Relaxed structures: InGaAl2N4

One point defect at a time was put into InGaAl2N4: Al vacancy (site 1 of 2); In vacancy. The perfect cell has 32 atoms. Its lattice was held, and the atoms relaxed.

A neutral Al vacancy (site 1 of 2) in InGaAl2N4 (Pm), 32-atom cell, spin-polarized, relaxed in PBEsol (VASP):
31
Lattice="-5.2456 0 5.609 5.26 0 5.6225 -5.2528 6.438 -0.0067" pbc="T T T"
N -1.877 1.608 0.826
N 0.466 0 1.882
In -2.656 3.223 1.894
Al -5.258 3.211 3.749
Al 0.036 0 3.768
Al -0.006 3.227 3.756
N -1.894 0 3.869
N 3.039 0 3.879
N -1.89 3.224 3.855
N 0.633 1.627 4.641
N -4.62 4.811 4.634
Ga -2.613 1.615 4.682
Ga 2.624 1.649 4.717
Ga -7.866 4.823 4.675
Ga -2.629 4.789 4.71
N -4.51 1.854 4.828
N 0.743 4.584 4.835
N -1.857 1.632 6.419
N -7.11 4.806 6.412
N -1.87 4.83 6.442
Al -5.267 1.606 6.546
Al -0.009 1.664 6.467
Al -5.262 4.774 6.461
Al -0.014 4.832 6.552
N 0.544 0 7.133
In -2.593 0 7.46
In 2.588 0 7.537
N -4.791 3.228 7.504
In -2.649 3.215 7.51
N 0.462 3.21 7.511
N -1.883 3.214 9.47

A neutral In vacancy in InGaAl2N4 (Pm), 32-atom cell, spin-polarized, relaxed in PBEsol (VASP):
31
Lattice="-5.2456 0 5.609 5.26 0 5.6225 -5.2528 6.438 -0.0067" pbc="T T T"
N -1.891 1.673 0.792
N 0.301 0 1.862
In -2.655 3.325 1.895
N -1.88 0 3.847
Al 0.035 0 3.768
Al -5.253 3.226 3.768
Al 0 3.212 3.775
N -1.906 3.192 3.87
N 3.386 0 3.961
Ga -2.637 4.814 4.647
N -4.611 1.614 4.657
Ga -2.634 1.566 4.693
N 0.643 1.608 4.677
Ga 2.616 1.624 4.654
N -4.609 4.83 4.67
Ga -7.887 4.872 4.686
N -1.856 1.546 6.412
N -1.884 4.765 6.407
N -7.108 4.892 6.405
Al -5.252 1.626 6.496
Al 0.006 1.571 6.538
Al 0.001 4.812 6.503
Al -5.247 4.867 6.531
N 0.523 0 7.507
In 2.682 0 7.483
In -2.648 3.113 7.511
N -4.798 3.229 7.49
N 0.455 3.209 7.497
Al 0.026 0 9.367
N -1.899 3.246 9.486
N -4.603 4.824 10.273
